Relaxed structures: WSi2

The amount of Sn in strained WSi2 was varied, by putting it in place of one Si atom in cells of 27, 15 and 6 atoms. In each cell the atoms and the lattice normal to the strained plane relaxed.

WSi2 (I4/mmm), under +2% of biaxial strain in the (001) plane, relaxed in PBEsol (VASP):
{"group": "I4/mmm", "cell": {"a": 3.266, "c": 7.77}, "sites": [["Si", "4e", 0, 0, 0.3349], ["W", "2a", 0, 0, 0]]}

Sn substituting for Si in WSi2 (I4/mmm), under +2% of biaxial strain in the (001) plane, 5.56% Sn, relaxed in PBEsol (VASP):
{"group": "I4mm", "cell": {"a": 9.797, "c": 7.86}, "sites": [["Si", "2a", 0, 0, 0.9982], ["Si", "8c", 0.1662, 0.1662, 0.832], ["Si", "8c", 0.1713, 0.1713, 0.5048], ["Si", "8d", 0, 0.3335, 0.3305], ["Si", "8d", 0, 0.3343, 0.0006], ["Sn", "2a", 0, 0, 0.3376], ["W", "2a", 0, 0, 0.6774], ["W", "8c", 0.1703, 0.1703, 0.1629], ["W", "8d", 0, 0.3338, 0.666]]}

Sn substituting for Si in WSi2 (I4/mmm), under +2% of biaxial strain in the (001) plane, 10% Sn, relaxed in PBEsol (VASP):
{"group": "I4", "cell": {"a": 7.302, "c": 7.933}, "sites": [["Si", "2a", 0, 0, 0.7311], ["Si", "8c", 0.101, 0.7003, 0.5643], ["Si", "8c", 0.1044, 0.691, 0.2373], ["Sn", "2a", 0, 0, 0.0702], ["W", "2a", 0, 0, 0.4106], ["W", "8c", 0.1042, 0.6925, 0.8954]]}

Sn substituting for Si in WSi2 (I4/mmm), under +2% of biaxial strain in the (001) plane, 25% Sn, relaxed in PBEsol (VASP):
6
Lattice="-1.6328 -1.6328 4.1303 1.6328 1.6328 4.1303 -3.2656 3.2656 0" pbc="T T T"
W 0 0 0.005
Si -1.633 1.633 1.275
Sn 0 0 2.731
W -1.633 1.633 4.263
Si 0 0 5.461
Si -1.633 1.633 6.916
